Relaxed structures: RhBiSe

In RhBiSe, a fraction x of the Se atoms was replaced by S. Every composition used one cell of 12 atoms with 4 of these sites, and the atoms and the lattice relaxed.

RhBiSe (P213), relaxed in r2SCAN+SOC:
{"group": "P2_13", "cell": {"a": 6.343}, "sites": [["Bi", "4a", 0.1297, 0.6297, 0.8703], ["Rh", "4a", 0.0133, 0.0133, 0.0133], ["Se", "4a", 0.1222, 0.8778, 0.3778]]}

Rh4Bi4Se3S (R3), relaxed in PBEsol:
{"group": "R3", "cell": {"a": 8.796, "c": 10.887}, "sites": [["Bi", "3a", 0, 0, 0.3737], ["Bi", "9b", 0.0889, 0.413, 0.5432], ["Rh", "3a", 0, 0, 0.0167], ["Rh", "9b", 0.1596, 0.8089, 0.327], ["S", "3a", 0, 0, 0.62], ["Se", "9b", 0.0844, 0.6697, 0.793]]}

Rh2Bi2SeS (P21), relaxed in PBEsol:
{"group": "P2_1", "cell": {"a": 6.201, "b": 6.2, "c": 6.204, "beta": 90.84}, "sites": [["Bi", "2a", 0.1326, 0.3683, 0.8843], ["Bi", "2a", 0.372, 0.6285, 0.3757], ["Rh", "2a", 0.025, 0.9806, 0.7357], ["Rh", "2a", 0.4839, 0.0214, 0.2243], ["S", "2a", 0.3811, 0.8798, 0.8699], ["Se", "2a", 0.123, 0.1213, 0.3727]]}

Rh2Bi2SeS (P21), relaxed in r2SCAN:
{"group": "P2_1", "cell": {"a": 6.263, "b": 6.264, "c": 6.265, "beta": 90.65}, "sites": [["Bi", "2a", 0.1309, 0.8699, 0.3822], ["Bi", "2a", 0.3737, 0.1269, 0.8745], ["Rh", "2a", 0.0203, 0.4841, 0.2382], ["Rh", "2a", 0.4866, 0.5175, 0.729], ["S", "2a", 0.3816, 0.3809, 0.3689], ["Se", "2a", 0.1218, 0.6208, 0.8718]]}

Rh2Bi2SeS (P21), relaxed in r2SCAN+SOC:
{"group": "P2_1", "cell": {"a": 6.265, "b": 6.265, "c": 6.267, "beta": 90.68}, "sites": [["Bi", "2a", 0.1314, 0.8694, 0.3828], ["Bi", "2a", 0.3728, 0.1277, 0.8753], ["Rh", "2a", 0.0211, 0.4835, 0.2378], ["Rh", "2a", 0.4862, 0.518, 0.7282], ["S", "2a", 0.381, 0.3803, 0.3696], ["Se", "2a", 0.1223, 0.6211, 0.8722]]}

Rh2Bi2SeS (P21), relaxed in HISS:
{"group": "P2_1", "cell": {"a": 6.208, "b": 6.209, "c": 6.21, "beta": 90.61}, "sites": [["Bi", "2a", 0.1295, 0.8711, 0.3809], ["Bi", "2a", 0.3748, 0.1255, 0.8733], ["Rh", "2a", 0.0191, 0.4847, 0.2385], ["Rh", "2a", 0.487, 0.5166, 0.7302], ["S", "2a", 0.383, 0.3824, 0.3674], ["Se", "2a", 0.1206, 0.6197, 0.8707]]}

Rh4Bi4SeS3 (R3), relaxed in PBEsol:
{"group": "R3", "cell": {"a": 8.746, "c": 10.589}, "sites": [["Bi", "3a", 0, 0, 0.3659], ["Bi", "9b", 0.0845, 0.4135, 0.5436], ["Rh", "3a", 0, 0, 0.0236], ["Rh", "9b", 0.1468, 0.8036, 0.3261], ["S", "9b", 0.0875, 0.6743, 0.793], ["Se", "3a", 0, 0, 0.6223]]}

Rh4Bi4SeS3 (R3), relaxed in r2SCAN:
{"group": "R3", "cell": {"a": 8.829, "c": 10.714}, "sites": [["Bi", "3a", 0, 0, 0.3679], ["Bi", "9b", 0.0836, 0.4149, 0.5429], ["Rh", "3a", 0, 0, 0.0195], ["Rh", "9b", 0.1505, 0.8089, 0.3273], ["S", "9b", 0.0878, 0.6753, 0.7935], ["Se", "3a", 0, 0, 0.6214]]}

RhBiS (P213), relaxed in r2SCAN+SOC:
{"group": "P2_13", "cell": {"a": 6.184}, "sites": [["Bi", "4a", 0.1285, 0.6285, 0.8715], ["Rh", "4a", 0.0211, 0.0211, 0.0211], ["S", "4a", 0.1191, 0.8809, 0.3809]]}

RhBiS (P213), relaxed in HISS:
{"group": "P2_13", "cell": {"a": 6.13}, "sites": [["Bi", "4a", 0.1264, 0.6264, 0.8736], ["Rh", "4a", 0.0195, 0.0195, 0.0195], ["S", "4a", 0.117, 0.883, 0.383]]}
